Computed properties of LaYNi2Se6 (P4/mmm)

This crystal was built from LaYTi2O6 (P4/mmm; itself made from LaTiO3 by substitution) by replacing Ti by Ni, then replacing O by Se.

The geometry is from PBE (Quantum ESPRESSO, 45 Ry cutoff) under symmetry constraints. Values from the machine-learned potential PET-MAD-S 1.6 follow a separate relaxation.

Computing times, on virtual CPUs of a shared server
Method | k-points | One run
PBE (Quantum ESPRESSO) | 7×7×3 | 2.5 min on 8 CPUs
r2SCAN (VASP) | 7×7×3 | not given
PET-MAD-S 1.6 | n/a | under 1 s on 1 CPU
One run is the wall time to compute the 10-atom cell from scratch, at fixed geometry with those k-points, plus any analysis of its bands, orbitals and charges, which differs between methods.

A machine-learned potential finds that this structure, once disturbed, distorts and gains at least 209 meV per atom. The density of states is a broadened average over interpolated bands, and can be 20% or more from the value at the Fermi level itself. The properties listed below are for a state with no moment on Ni.

{"space_group": "P4/mmm (No. 123)", "abc_angstrom": [4.707, 4.707, 9.724], "angles": [90, 90, 90], "sites": [["Se", "4i", 0, 0.5, 0.2219], ["Se", "1c", 0.5, 0.5, 0], ["Se", "1d", 0.5, 0.5, 0.5], ["Ni", "2h", 0.5, 0.5, 0.2599], ["Y", "1a", 0, 0, 0], ["La", "1b", 0, 0, 0.5]]}

Formation energy (eV/atom): PBE gives −0.790
Volume per atom (Å³): PBE gives 21.55, PET-MAD-S 1.6 gives 20.87
Density of states at E_F (states/eV per atom): PBE gives 0.59

It has no band gap in PBE, and the states at the Fermi level are mainly Se p and Ni d.

At 0 K, PET-MAD-S 1.6 finds it unstable against strain.